Relaxed structures: CsAgAsCl6

A uniaxial stress strained CsAgAsCl6 along [001]. Positive strain is tensile. Indices refer to the conventional cell of the ordered crystal (C2). The atoms and the rest of the lattice relaxed, so that the only stress is the imposed one.

CsAgAsCl6 (C2), relaxed in PBEsol:
{"group": "C2", "cell": {"a": 6.997, "b": 11.265, "c": 7.454, "beta": 94.01}, "sites": [["Ag", "2b", 0, 0.3274, 0.5], ["As", "2b", 0, 0.6672, 0.5], ["Cl", "4c", 0.1048, 0.4812, 0.7136], ["Cl", "4c", 0.1451, 0.8, 0.7051], ["Cl", "4c", 0.1952, 0.174, 0.6605], ["Cs", "2a", 0, 0.0155, 0]]}

CsAgAsCl6 (C2), relaxed in HSE03:
{"group": "C2", "cell": {"a": 7.372, "b": 11.557, "c": 7.382, "beta": 95.89}, "sites": [["Ag", "2b", 0, 0.3276, 0.5], ["As", "2b", 0, 0.6707, 0.5], ["Cl", "4c", 0.1061, 0.4742, 0.7239], ["Cl", "4c", 0.1268, 0.7972, 0.7093], ["Cl", "4c", 0.2054, 0.174, 0.6429], ["Cs", "2a", 0, 0.0312, 0]]}

CsAgAsCl6 (C2), -0.5% uniaxial strain along [001], relaxed in r2SCAN:
{"group": "C2", "cell": {"a": 7.085, "b": 11.471, "c": 7.499, "beta": 93.97}, "sites": [["Ag", "2b", 0, 0.3283, 0.5], ["As", "2b", 0, 0.6702, 0.5], ["Cl", "4c", 0.1034, 0.4774, 0.7188], ["Cl", "4c", 0.1373, 0.7995, 0.7019], ["Cl", "4c", 0.1959, 0.174, 0.6578], ["Cs", "2a", 0, 0.0201, 0]]}

CsAgAsCl6 (C2), -0.5% uniaxial strain along [001], relaxed in PBEsol:
{"group": "C2", "cell": {"a": 7.003, "b": 11.285, "c": 7.416, "beta": 93.99}, "sites": [["Ag", "2b", 0, 0.3275, 0.5], ["As", "2b", 0, 0.6672, 0.5], ["Cl", "4c", 0.1038, 0.4811, 0.7148], ["Cl", "4c", 0.1449, 0.7996, 0.7062], ["Cl", "4c", 0.1952, 0.1744, 0.6609], ["Cs", "2a", 0, 0.0155, 0]]}

CsAgAsCl6 (C2), -0.5% uniaxial strain along [001], relaxed in r2SCAN+SOC:
{"group": "C2", "cell": {"a": 7.095, "b": 11.463, "c": 7.495, "beta": 94.13}, "sites": [["Ag", "2b", 0, 0.328, 0.5], ["As", "2b", 0, 0.6702, 0.5], ["Cl", "4c", 0.1036, 0.4771, 0.7192], ["Cl", "4c", 0.1375, 0.7997, 0.7022], ["Cl", "4c", 0.1965, 0.1738, 0.6575], ["Cs", "2a", 0, 0.021, 0]]}

CsAgAsCl6 (C2), -0.5% uniaxial strain along [001], relaxed in HSE06:
{"group": "C2", "cell": {"a": 7.443, "b": 11.52, "c": 7.316, "beta": 96.56}, "sites": [["Ag", "2b", 0, 0.3268, 0.5], ["As", "2b", 0, 0.6706, 0.5], ["Cl", "4c", 0.107, 0.4728, 0.7275], ["Cl", "4c", 0.1245, 0.7972, 0.7123], ["Cl", "4c", 0.2078, 0.173, 0.6385], ["Cs", "2a", 0, 0.037, 0]]}

CsAgAsCl6 (C2), +0.5% uniaxial strain along [001], relaxed in r2SCAN:
{"group": "C2", "cell": {"a": 7.069, "b": 11.43, "c": 7.574, "beta": 93.96}, "sites": [["Ag", "2b", 0, 0.328, 0.5], ["As", "2b", 0, 0.6701, 0.5], ["Cl", "4c", 0.1054, 0.4776, 0.7164], ["Cl", "4c", 0.1376, 0.8003, 0.6998], ["Cl", "4c", 0.1956, 0.1732, 0.6571], ["Cs", "2a", 0, 0.02, 0]]}

CsAgAsCl6 (C2), +0.5% uniaxial strain along [001], relaxed in PBEsol:
{"group": "C2", "cell": {"a": 6.987, "b": 11.249, "c": 7.491, "beta": 94.0}, "sites": [["Ag", "2b", 0, 0.3273, 0.5], ["As", "2b", 0, 0.6673, 0.5], ["Cl", "4c", 0.1057, 0.4813, 0.7125], ["Cl", "4c", 0.1452, 0.8004, 0.704], ["Cl", "4c", 0.1949, 0.1737, 0.6602], ["Cs", "2a", 0, 0.0152, 0]]}

CsAgAsCl6 (C2), +0.5% uniaxial strain along [001], relaxed in r2SCAN+SOC:
{"group": "C2", "cell": {"a": 7.073, "b": 11.43, "c": 7.57, "beta": 94.05}, "sites": [["Ag", "2b", 0, 0.3279, 0.5], ["As", "2b", 0, 0.6702, 0.5], ["Cl", "4c", 0.1054, 0.4774, 0.7167], ["Cl", "4c", 0.1379, 0.8003, 0.6999], ["Cl", "4c", 0.1958, 0.1732, 0.6571], ["Cs", "2a", 0, 0.0204, 0]]}

CsAgAsCl6 (C2), +0.5% uniaxial strain along [001], relaxed in HSE06:
{"group": "C2", "cell": {"a": 7.388, "b": 11.544, "c": 7.388, "beta": 96.09}, "sites": [["Ag", "2b", 0, 0.3275, 0.5], ["As", "2b", 0, 0.6709, 0.5], ["Cl", "4c", 0.1068, 0.4735, 0.7243], ["Cl", "4c", 0.1258, 0.7972, 0.7093], ["Cl", "4c", 0.2061, 0.1739, 0.641], ["Cs", "2a", 0, 0.0328, 0]]}

CsAgAsCl6 (C2), +1% uniaxial strain along [001], relaxed in r2SCAN:
{"group": "C2", "cell": {"a": 7.059, "b": 11.414, "c": 7.612, "beta": 93.93}, "sites": [["Ag", "2b", 0, 0.328, 0.5], ["As", "2b", 0, 0.6701, 0.5], ["Cl", "4c", 0.1063, 0.4777, 0.7152], ["Cl", "4c", 0.1378, 0.8006, 0.6987], ["Cl", "4c", 0.1952, 0.1729, 0.6569], ["Cs", "2a", 0, 0.0197, 0]]}

CsAgAsCl6 (C2), +1% uniaxial strain along [001], relaxed in PBEsol:
{"group": "C2", "cell": {"a": 6.977, "b": 11.233, "c": 7.528, "beta": 93.98}, "sites": [["Ag", "2b", 0, 0.3273, 0.5], ["As", "2b", 0, 0.6673, 0.5], ["Cl", "4c", 0.1065, 0.4813, 0.7114], ["Cl", "4c", 0.1453, 0.8007, 0.703], ["Cl", "4c", 0.1947, 0.1734, 0.6599], ["Cs", "2a", 0, 0.0148, 0]]}

CsAgAsCl6 (C2), +1% uniaxial strain along [001], relaxed in r2SCAN+SOC:
{"group": "C2", "cell": {"a": 7.062, "b": 11.414, "c": 7.608, "beta": 94.01}, "sites": [["Ag", "2b", 0, 0.3279, 0.5], ["As", "2b", 0, 0.6702, 0.5], ["Cl", "4c", 0.1062, 0.4775, 0.7155], ["Cl", "4c", 0.138, 0.8007, 0.6989], ["Cl", "4c", 0.1955, 0.1729, 0.6569], ["Cs", "2a", 0, 0.0201, 0]]}

CsAgAsCl6 (C2), +1% uniaxial strain along [001], relaxed in HSE03:
{"group": "C2", "cell": {"a": 7.33, "b": 11.562, "c": 7.449, "beta": 95.62}, "sites": [["Ag", "2b", 0, 0.3279, 0.5], ["As", "2b", 0, 0.6709, 0.5], ["Cl", "4c", 0.1061, 0.4745, 0.7218], ["Cl", "4c", 0.128, 0.7974, 0.7065], ["Cl", "4c", 0.2042, 0.1743, 0.6444], ["Cs", "2a", 0, 0.0291, 0]]}

CsAgAsCl6 (C2), +1% uniaxial strain along [001], relaxed in HSE06:
{"group": "C2", "cell": {"a": 7.371, "b": 11.539, "c": 7.424, "beta": 96.01}, "sites": [["Ag", "2b", 0, 0.3275, 0.5], ["As", "2b", 0, 0.6709, 0.5], ["Cl", "4c", 0.1071, 0.4737, 0.7232], ["Cl", "4c", 0.1264, 0.7974, 0.708], ["Cl", "4c", 0.2058, 0.1739, 0.6414], ["Cs", "2a", 0, 0.0321, 0]]}

CsAgAsCl6 (C2), +1% uniaxial strain along [001], other dimensions held, relaxed in r2SCAN:
{"group": "C2", "cell": {"a": 7.08, "b": 11.448, "c": 7.612, "beta": 94.06}, "sites": [["Ag", "2b", 0, 0.3279, 0.5], ["As", "2b", 0, 0.6704, 0.5], ["Cl", "4c", 0.1067, 0.4774, 0.7149], ["Cl", "4c", 0.1375, 0.8003, 0.6988], ["Cl", "4c", 0.1959, 0.1732, 0.6562], ["Cs", "2a", 0, 0.0202, 0]]}

CsAgAsCl6 (C2), +1% uniaxial strain along [001], other dimensions held, relaxed in PBEsol:
{"group": "C2", "cell": {"a": 6.997, "b": 11.265, "c": 7.528, "beta": 94.05}, "sites": [["Ag", "2b", 0, 0.3273, 0.5], ["As", "2b", 0, 0.6674, 0.5], ["Cl", "4c", 0.1066, 0.4812, 0.711], ["Cl", "4c", 0.1449, 0.8004, 0.703], ["Cl", "4c", 0.1951, 0.1738, 0.6592], ["Cs", "2a", 0, 0.0149, 0]]}

CsAgAsCl6 (C2), +1% uniaxial strain along [001], other dimensions held, relaxed in r2SCAN+SOC:
{"group": "C2", "cell": {"a": 7.083, "b": 11.447, "c": 7.608, "beta": 94.11}, "sites": [["Ag", "2b", 0, 0.3279, 0.5], ["As", "2b", 0, 0.6704, 0.5], ["Cl", "4c", 0.1065, 0.4773, 0.7151], ["Cl", "4c", 0.1377, 0.8003, 0.699], ["Cl", "4c", 0.196, 0.1733, 0.6563], ["Cs", "2a", 0, 0.0204, 0]]}

CsAgAsCl6 (C2), +1% uniaxial strain along [001], other dimensions held, relaxed in HSE06:
{"group": "C2", "cell": {"a": 7.414, "b": 11.534, "c": 7.426, "beta": 96.39}, "sites": [["Ag", "2b", 0, 0.327, 0.5], ["As", "2b", 0, 0.6709, 0.5], ["Cl", "4c", 0.1082, 0.4731, 0.7236], ["Cl", "4c", 0.1257, 0.7974, 0.7086], ["Cl", "4c", 0.207, 0.1734, 0.6391], ["Cs", "2a", 0, 0.0346, 0]]}
